Computed properties of PrFe2C2 (I4/mmm)

PrFe2C2 was modelled from LaFe2C2 (I4/mmm) by replacing La by Pr.

We optimised the atoms and lattice with plane-wave PBEsol in our DFT code, keeping the symmetry. We then ran PBEsol+SOC (VASP) on the result.

Computing times, on virtual CPUs of a shared AMD EPYC server
Method | k-points | One run
PBEsol (our DFT code) | 11×11×11 | 83 s on 1 CPU
PBEsol+SOC (VASP) | 11×11×11 | not given
PBEsol+DMFT (w2dynamics) | 16×16×16 | not given
One run is the wall time to compute the 5-atom cell from scratch, at fixed geometry with those k-points, plus any analysis of its bands, orbitals and charges, which differs between methods. DMFT's k-points and times are for primitive cells, which can have fewer atoms, and one run covers its bands and all the iterations of its loop.

The formation energy's elemental references include diamond-cubic C. PBEsol: Without U the 4f levels lie too near the Fermi level. PBEsol+SOC: Without U the 4f levels lie too near the Fermi level; the spins' axis needn't be the easy one; such a functional's orbital moments tend to be too small, by 30 to 50% in metallic Fe and Co and several times over in CoO; the orbital moments and any gap depend on which of an open shell's states the run finds, which needn't be the lowest. Bulk PrFe2C2 was computed with parallel spins. At its relaxed geometry under PBEsol, the lower of two antiparallel starts ends about 50 meV per magnetic atom higher, and no other order was tried.

Formation energy (eV/atom): PBEsol gives −0.355
Spin moment per atom (μB): PBEsol gives 0.31, PBEsol+SOC gives 0.31
Volume per atom (Å³): PBEsol gives 11.29

It has no band gap in PBEsol, and the states at the Fermi level are mainly Pr f. OptPBE-vdW in the program VASP disagrees on the spin moment per atom, giving 0.00 μB. The machine-learned potential PET-OMat-S disagrees on the volume per atom, giving 12.20 Å³. r2SCAN in our DFT code has no result, as it didn't converge within the allowed steps. The hybrid HISS in our DFT code has no result, as its electronic state failed the program's own checks. Dynamical mean-field theory (PBEsol+DMFT in w2dynamics; U = 6.6 eV and J = 0.82 eV on Fe d; no 4f states) describes the paramagnet at 600 K. Such results depend on U and J. The paramagnet is a Fermi liquid. It has a mass enhancement of 1.2 and no large unscreened d moment.

At 0 K, the machine-learned potential PET-OMat-S finds no imaginary vibration in a supercell of 20 atoms.

The crystal is tetragonal (I4/mmm). Its primitive cell in JSON:
{"lattice_angstrom": [[0.0, -3.3986, 0.0], [-3.3986, 0.0, 0.0], [1.6993, -1.6993, -4.8852]], "species": ["C", "C", "Fe", "Fe", "Pr"], "fractional": [[0.3397, 0.6603, 0.3205], [0.6603, 0.3397, 0.6795], [0.75, 0.75, 0.5], [0.25, 0.25, 0.5], [0.0, 0.0, 0.0]]}